Relaxed structures: Hf6PtIn2

One point defect at a time was put into Hf6PtIn2: Hf-on-In antisite; Hf vacancy (13-fold site). The perfect cell has 27 atoms. Its lattice was held, and the atoms relaxed.

Hf6PtIn2 (P-62m), relaxed in r2SCAN:
{"group": "P-62m", "cell": {"a": 8.068, "c": 3.416}, "sites": [["Hf", "3f", 0, 0.6076, 0], ["Hf", "3g", 0, 0.2583, 0.5], ["In", "2d", "1/3", "2/3", 0.5], ["Pt", "1a", 0, 0, 0]]}

Hf6PtIn2 (P-62m), relaxed in PBEsol:
{"group": "P-62m", "cell": {"a": 8.012, "c": 3.378}, "sites": [["Hf", "3f", 0, 0.3913, 0], ["Hf", "3g", 0, 0.7395, 0.5], ["In", "2d", "1/3", "2/3", 0.5], ["Pt", "1a", 0, 0, 0]]}

Hf6PtIn2 (P-62m), relaxed in r2SCAN+SOC:
{"group": "P-62m", "cell": {"a": 8.058, "c": 3.415}, "sites": [["Hf", "3f", 0, 0.3917, 0], ["Hf", "3g", 0, 0.7419, 0.5], ["In", "2d", "1/3", "2/3", 0.5], ["Pt", "1a", 0, 0, 0]]}

A neutral Hf-on-In antisite in Hf6PtIn2 (P-62m), 27-atom cell, relaxed in r2SCAN:
{"group": "P-6", "cell": {"a": 8.068, "c": 10.248}, "sites": [["Hf", "1c", "1/3", "2/3", 0], ["Hf", "3j", 0.0005, 0.7444, 0], ["Hf", "3k", 0.0039, 0.3955, 0.5], ["Hf", "6l", 0.0004, 0.7397, 0.3333], ["Hf", "6l", 0.3941, 0.0026, 0.1631], ["In", "1e", "2/3", "1/3", 0], ["In", "2h", "1/3", "2/3", 0.328], ["In", "2i", "2/3", "1/3", 0.3336], ["Pt", "1b", 0, 0, 0.5], ["Pt", "2g", 0, 0, 0.1722]]}

A neutral Hf-on-In antisite in Hf6PtIn2 (P-62m), 27-atom cell, relaxed in PBEsol:
{"group": "P-6", "cell": {"a": 8.012, "c": 10.133}, "sites": [["Hf", "1c", "1/3", "2/3", 0], ["Hf", "3j", 0.2576, 0.2575, 0], ["Hf", "3k", 0.0025, 0.3939, 0.5], ["Hf", "6l", 0.0005, 0.7374, 0.3335], ["Hf", "6l", 0.392, 0.0011, 0.1633], ["In", "1e", "2/3", "1/3", 0], ["In", "2h", "1/3", "2/3", 0.3293], ["In", "2i", "2/3", "1/3", 0.3325], ["Pt", "1b", 0, 0, 0.5], ["Pt", "2g", 0, 0, 0.1727]]}

A neutral Hf-on-In antisite in Hf6PtIn2 (P-62m), 27-atom cell, relaxed in r2SCAN+SOC:
{"group": "P-6", "cell": {"a": 8.058, "c": 10.245}, "sites": [["Hf", "1c", "1/3", "2/3", 0], ["Hf", "3j", 0.0007, 0.7446, 0], ["Hf", "3k", 0.0032, 0.3945, 0.5], ["Hf", "6l", 0.0003, 0.7399, 0.3332], ["Hf", "6l", 0.3935, 0.0021, 0.1633], ["In", "1e", "2/3", "1/3", 0], ["In", "2h", "1/3", "2/3", 0.3286], ["In", "2i", "2/3", "1/3", 0.3331], ["Pt", "1b", 0, 0, 0.5], ["Pt", "2g", 0, 0, 0.1721]]}

A neutral Hf vacancy (13-fold site) in Hf6PtIn2 (P-62m), 27-atom cell, relaxed in r2SCAN:
{"group": "Amm2", "cell": {"a": 10.248, "b": 13.974, "c": 8.068}, "sites": [["Hf", "2b", 0.5, 0, 0.259], ["Hf", "4c", 0.1777, 0, 0.2517], ["Hf", "4c", 0.3501, 0, 0.601], ["Hf", "4d", 0, 0.1945, 0.1929], ["Hf", "4e", 0.5, 0.1301, 0.8662], ["Hf", "8f", 0.1667, 0.1302, 0.8771], ["Hf", "8f", 0.3174, 0.1997, 0.1976], ["In", "4e", 0.5, 0.1718, 0.4939], ["In", "8f", 0.1514, 0.1554, 0.5064], ["Pt", "2a", 0, 0, 0.0066], ["Pt", "4c", 0.3361, 0, 0.9949]]}

A neutral Hf vacancy (13-fold site) in Hf6PtIn2 (P-62m), 27-atom cell, relaxed in PBEsol:
{"group": "Amm2", "cell": {"a": 10.133, "b": 13.877, "c": 8.012}, "sites": [["Hf", "2b", 0.5, 0, 0.7397], ["Hf", "4c", 0.1762, 0, 0.7466], ["Hf", "4c", 0.3493, 0, 0.397], ["Hf", "4d", 0, 0.194, 0.8075], ["Hf", "4e", 0.5, 0.1313, 0.134], ["Hf", "8f", 0.1664, 0.1319, 0.1243], ["Hf", "8f", 0.3174, 0.1989, 0.8028], ["In", "4e", 0.5, 0.1716, 0.5056], ["In", "8f", 0.1514, 0.1551, 0.4935], ["Pt", "2a", 0, 0, 0.9947], ["Pt", "4c", 0.3357, 0, 0.0052]]}

A neutral Hf vacancy (13-fold site) in Hf6PtIn2 (P-62m), 27-atom cell, relaxed in r2SCAN+SOC:
{"group": "Amm2", "cell": {"a": 10.245, "b": 13.957, "c": 8.058}, "sites": [["Hf", "2b", 0.5, 0, 0.7408], ["Hf", "4c", 0.1783, 0, 0.7477], ["Hf", "4c", 0.3498, 0, 0.3988], ["Hf", "4d", 0, 0.1938, 0.8077], ["Hf", "4e", 0.5, 0.1302, 0.1338], ["Hf", "8f", 0.1668, 0.1295, 0.1232], ["Hf", "8f", 0.3175, 0.1994, 0.8026], ["In", "4e", 0.5, 0.1718, 0.5058], ["In", "8f", 0.1514, 0.1558, 0.4936], ["Pt", "2a", 0, 0, 0.9925], ["Pt", "4c", 0.3364, 0, 0.0052]]}
